Relaxed structures: In3Ga2Sb5

The amount of Cd in In3Ga2Sb5 was varied, by putting it in place of one In atom (site 3 of 3) in cells of 30 and 20 atoms. In each cell the atoms and the lattice relaxed.

In3Ga2Sb5 (R3m), relaxed in r2SCAN+rVV10 (VASP):
{"group": "R3m", "cell": {"a": 4.5, "c": 55.235}, "sites": [["Ga", "3a", 0, 0, 0.0007], ["Ga", "3a", 0, 0, 0.7995], ["In", "3a", 0, 0, 0.1985], ["In", "3a", 0, 0, 0.3998], ["In", "3a", 0, 0, 0.6011], ["Sb", "3a", 0, 0, 0.1474], ["Sb", "3a", 0, 0, 0.3487], ["Sb", "3a", 0, 0, 0.5502], ["Sb", "3a", 0, 0, 0.7515], ["Sb", "3a", 0, 0, 0.9527]]}

Cd substituting for In (site 3 of 3) in In3Ga2Sb5 (R3m), 11.1% Cd, relaxed in PBEsol (VASP):
30
Lattice="-0.0009 7.7602 0.0001 -6.7192 -3.8793 -0.0002 2.2401 1.2933 18.4524" pbc="T T T"
Sb -4.487 -0.003 2.605
Sb -2.242 3.89 2.605
Sb 0.006 7.754 2.605
In -2.241 -1.286 3.636
In -4.474 2.583 3.636
In -0.008 2.582 3.63
Sb -2.24 -1.29 6.446
Sb -4.477 2.586 6.446
Sb -0.002 2.586 6.439
In -4.482 -2.585 7.478
In -2.238 1.295 7.486
In -0.001 5.171 7.478
Sb -4.487 -2.581 10.295
Sb -2.23 1.299 10.301
Sb 0 5.165 10.295
Ga -4.467 0.008 11.125
Ga -2.252 3.889 11.126
Ga 0.001 7.746 11.126
Sb -4.517 -0.021 13.76
Sb 0.001 0.044 13.761
Sb -2.202 3.859 13.761
In -2.24 -1.293 14.745
In -4.48 2.587 14.745
Cd 0 2.587 14.826
Sb -2.24 -1.293 17.582
Sb -4.48 2.587 17.582
Sb 0.001 2.587 17.587
Ga -2.227 1.301 18.399
Ga 2.227 1.299 18.399
Ga -0.002 5.159 18.399

Cd substituting for In (site 3 of 3) in In3Ga2Sb5 (R3m), 16.7% Cd, relaxed in PBEsol (VASP):
20
Lattice="2.2371 -3.8747 0 2.2371 3.8747 0 0 2.5831 36.9413" pbc="T T T"
Sb 2.237 3.875 2.602
In 2.237 -1.292 3.637
Sb 2.237 -1.292 6.452
In 2.237 1.292 7.486
Sb 2.237 1.292 10.308
Ga 2.237 3.875 11.12
Sb 2.237 3.875 13.77
In 2.237 -1.292 14.796
Sb 2.237 -1.292 17.615
Ga 2.237 1.292 18.429
Sb 2.237 1.292 21.077
In 2.237 3.875 22.113
Sb 2.237 3.875 24.915
In 2.237 -1.292 25.964
Sb 2.237 -1.292 28.775
Ga 2.237 1.292 29.617
Sb 2.237 1.292 32.232
Cd 2.237 3.875 33.273
Sb 2.237 3.875 36.062
Ga 2.237 -1.292 36.875

Cd substituting for In (site 3 of 3) in In3Ga2Sb5 (R3m), 16.7% Cd, relaxed in r2SCAN+rVV10 (VASP):
20
Lattice="2.2377 -3.8759 0 2.2377 3.8759 0 0 2.5839 37.0584" pbc="T T T"
Sb 2.238 3.876 2.62
In 2.238 -1.292 3.658
Sb 2.238 -1.292 6.478
In 2.238 1.292 7.518
Sb 2.238 1.292 10.346
Ga 2.238 3.876 11.167
Sb 2.238 3.876 13.815
In 2.238 -1.292 14.844
Sb 2.238 -1.292 17.667
Ga 2.238 1.292 18.488
Sb 2.238 1.292 21.134
In 2.238 3.876 22.173
Sb 2.238 3.876 24.977
In 2.238 -1.292 26.032
Sb 2.238 -1.292 28.848
Ga 2.238 1.292 29.702
Sb 2.238 1.292 32.312
Cd 2.238 3.876 33.396
Sb 2.238 3.876 36.193
Ga 2.238 -1.292 37.01
